Relaxed structures: GeSb2Te4

In GeSb2Te4, every Sb atom was replaced by Sc or Bi. Each began in the structure of GeSb2Te4, and the atoms and the lattice relaxed within its symmetry.

GeSb2Te4 (I-4m2), unstable to distortion according to a learned potential, relaxed in LDA (VASP):
{"group": "I-4m2", "cell": {"a": 5.984, "c": 11.803}, "sites": [["Ge", "2a", 0, 0, 0], ["Sb", "2b", 0, 0, 0.5], ["Sb", "2d", 0, 0.5, 0.75], ["Te", "4e", 0, 0, 0.245], ["Te", "4f", 0, 0.5, 0.0068]]}

GeSc2Te4 (I-4m2), relaxed in LDA (VASP):
{"group": "I-4m2", "cell": {"a": 5.776, "c": 11.444}, "sites": [["Ge", "2a", 0, 0, 0], ["Sc", "2b", 0, 0, 0.5], ["Sc", "2d", 0, 0.5, 0.75], ["Te", "4e", 0, 0, 0.2528], ["Te", "4f", 0, 0.5, 0.002]]}

GeBi2Te4 (I-4m2), unstable to distortion according to a learned potential, relaxed in LDA (VASP):
{"group": "I-4m2", "cell": {"a": 6.096, "c": 11.963}, "sites": [["Bi", "2b", 0, 0, 0.5], ["Bi", "2d", 0, 0.5, 0.75], ["Ge", "2a", 0, 0, 0], ["Te", "4e", 0, 0, 0.2415], ["Te", "4f", 0, 0.5, 0.0099]]}
